Li7VO6 (R3)

This crystal was derived from Li7TaO6 (R3) by replacing Ta by V.

Method
PBEsol: plane-wave DFT (VASP), gave the structure
HSE06: hybrid DFT (VASP), at the PBEsol geometry
PET-OMat-S: machine-learned potential, relaxed for itself
LAK: meta-GGA DFT (VASP), at the PBEsol geometry

Computing times, on virtual CPUs of a shared server
Method | k-points | One run
PBEsol (VASP) | 6×6×6 | 2.7 min on 1 CPU
LAK (VASP) | 6×6×6 | 7.1 min on 2 CPUs
HSE06 (VASP) | 3×3×3 | 3.2 min on 4 CPUs
PET-OMat-S | n/a | under 1 s on 1 CPU
One run is the wall time to compute the 14-atom cell from scratch, at fixed geometry with those k-points, plus any analysis of its bands, orbitals and charges, which differs between methods.

Structure
Trigonal, R3 (No. 146, hexagonal axes), with a = 5.455 Å, c = 13.907 Å
Li 9b (0.0556, 0.3422, 0.2219), 9b (0.6544, 0.0494, 0.1089), 3a (0, 0, 0.3466)
O 9b (0.0351, 0.3069, 0.0791), 9b (0.3811, 0.3266, 0.2552)
V 3a (0, 0, 0.9970)

V has 6 O at 1.86 to 1.95 Å.

Properties
Property | Method and value
Band gap (eV) | PBEsol gives 1.84, HSE06 gives 3.17, LAK gives 2.30
Formation energy (eV/atom) | PBEsol gives −2.095
Volume per atom (Å³) | PBEsol gives 8.53, PET-OMat-S gives 8.85
Mean static permittivity | PBEsol gives 25.7
Bulk modulus (GPa) | PET-OMat-S gives 94
Harmonic-mean hole mass (m_e) | PBEsol gives 1.07
Long-wavelength refractive index | PBEsol gives 2.15
Highest TO phonon at Γ (cm⁻¹) | PBEsol gives 700, PET-OMat-S gives 684

In PBEsol the gap is direct; the valence edge is mainly O p; the conduction edge is mainly V d.

Stability
At 0 K, PBEsol finds no imaginary vibration at the zone centre.